Crystal record: InPO4 (P3121)

This crystal was modelled from GaAsO4 (P3121) by replacing Ga by In, then replacing As by P.

PBEsol: plane-wave DFT (VASP), gave the structure
HSE06@PBE: hybrid DFT (GPAW), at the PBEsol geometry
MACE-MPA-0: machine-learned potential, relaxed for itself

Computing times, on virtual CPUs of a shared server
Method | k-points | One run
PBEsol (VASP) | 5×5×2 | not given
r2SCAN (VASP) | 5×5×2 | not given
HSE06@PBE (GPAW) | 3×3×1 | 2.2 min on 4 CPUs
MACE-MPA-0 | n/a | under 1 s on 1 CPU
One run is the wall time to compute the 18-atom cell from scratch, at fixed geometry with those k-points, plus any analysis of its bands, orbitals and charges, which differs between methods.

The formation energy's elemental references include orthorhombic P.

The crystal is trigonal (P3121). Its primitive cell in extended XYZ format, in Å:
18
Lattice="-2.4903 4.3133 0 -2.4903 -4.3133 0 0 0 11.7648" pbc="T T T"
O -1.676 -0.461 1.676
O -3.743 -1.221 5.597
O -2.052 -2.631 9.519
O -3.743 1.221 6.167
O -2.052 2.631 2.246
O -1.676 0.461 10.089
O -1.95 0.207 4.629
O -1.694 2.521 8.55
O -3.827 1.585 0.707
O -1.694 -2.521 3.215
O -3.827 -1.585 11.058
O -1.95 -0.207 7.136
In -1.105 1.915 3.922
In -1.105 -1.915 7.843
In -2.77 0 0
P -1.074 1.86 9.804
P -1.074 -1.86 1.961
P -2.832 0 5.882

In has 4 O at 2.03 to 2.05 Å; P has 4 O at 1.55 Å.

At 0 K, MACE-MPA-0 finds no imaginary vibration in a supercell of 72 atoms.

Band gap (eV): PBEsol gives 3.15, HSE06@PBE gives 5.05
Formation energy (eV/atom): PBEsol gives −2.034, MACE-MPA-0 gives −2.137
Volume per atom (Å³): PBEsol gives 14.04, MACE-MPA-0 gives 15.45
Bulk modulus (GPa): MACE-MPA-0 gives 23
Harmonic-mean electron mass (m_e): PBEsol gives 0.488

In PBEsol the gap is indirect; the valence edge is mainly O p.